Relaxed structures: MgPbCSe

One point defect at a time was put into MgPbCSe: Se-on-C antisite; C-on-Se antisite. The perfect cell has 28 atoms. Its lattice was held, and the atoms relaxed.

A neutral Se-on-C antisite in MgPbCSe (R3m), 28-atom cell, relaxed in PBEsol (VASP):
{"group": "R3", "cell": {"a": 10.359, "c": 20.49}, "sites": [["C", "9b", 0.0401, 0.8076, 0.5935], ["C", "9b", 0.1469, 0.4355, 0.9235], ["Mg", "3a", 0, 0, 0.5772], ["Mg", "9b", 0.0428, 0.8068, 0.2419], ["Mg", "9b", 0.1108, 0.3874, 0.5699], ["Pb", "3a", 0, 0, 0.0336], ["Pb", "9b", 0.0502, 0.8066, 0.6968], ["Pb", "9b", 0.1384, 0.4313, 0.027], ["Se", "3a", 0, 0, 0.4406], ["Se", "3a", 0, 0, 0.8881], ["Se", "9b", 0.0546, 0.803, 0.1103], ["Se", "9b", 0.1402, 0.4252, 0.4406]]}

A neutral C-on-Se antisite in MgPbCSe (R3m), 28-atom cell, relaxed in PBEsol (VASP):
{"group": "R3", "cell": {"a": 10.359, "c": 20.49}, "sites": [["C", "3a", 0, 0, 0.0051], ["C", "3a", 0, 0, 0.4973], ["C", "9b", 0.0518, 0.8117, 0.1561], ["C", "9b", 0.1439, 0.4316, 0.5035], ["Mg", "3a", 0, 0, 0.1215], ["Mg", "9b", 0.0454, 0.8098, 0.8123], ["Mg", "9b", 0.1365, 0.4325, 0.1455], ["Pb", "3a", 0, 0, 0.602], ["Pb", "9b", 0.0557, 0.8201, 0.261], ["Pb", "9b", 0.1698, 0.4619, 0.6089], ["Se", "9b", 0.0423, 0.8022, 0.6774], ["Se", "9b", 0.148, 0.4288, 0.0099]]}
